Relaxed structures: SrSc2PbO6

Hydrostatic pressure was applied to SrSc2PbO6. The atoms and the lattice relaxed at each pressure.

SrSc2PbO6 (P4/mmm), at 3 GPa, relaxed in PBEsol (VASP):
{"group": "P4/mmm", "cell": {"a": 4.055, "c": 8.134}, "sites": [["O", "1a", 0, 0, 0], ["O", "1b", 0, 0, 0.5], ["O", "4i", 0, 0.5, 0.2389], ["Pb", "1d", 0.5, 0.5, 0.5], ["Sc", "2g", 0, 0, 0.2509], ["Sr", "1c", 0.5, 0.5, 0]]}

SrSc2PbO6 (P4/mmm), at 6 GPa, relaxed in PBEsol (VASP):
{"group": "P4/mmm", "cell": {"a": 4.027, "c": 8.081}, "sites": [["O", "1a", 0, 0, 0], ["O", "1b", 0, 0, 0.5], ["O", "4i", 0, 0.5, 0.2383], ["Pb", "1d", 0.5, 0.5, 0.5], ["Sc", "2g", 0, 0, 0.251], ["Sr", "1c", 0.5, 0.5, 0]]}

SrSc2PbO6 (P4/mmm), at 9 GPa, relaxed in PBEsol (VASP):
{"group": "P4/mmm", "cell": {"a": 4.001, "c": 8.031}, "sites": [["O", "1a", 0, 0, 0], ["O", "1b", 0, 0, 0.5], ["O", "4i", 0, 0.5, 0.2376], ["Pb", "1d", 0.5, 0.5, 0.5], ["Sc", "2g", 0, 0, 0.2511], ["Sr", "1c", 0.5, 0.5, 0]]}
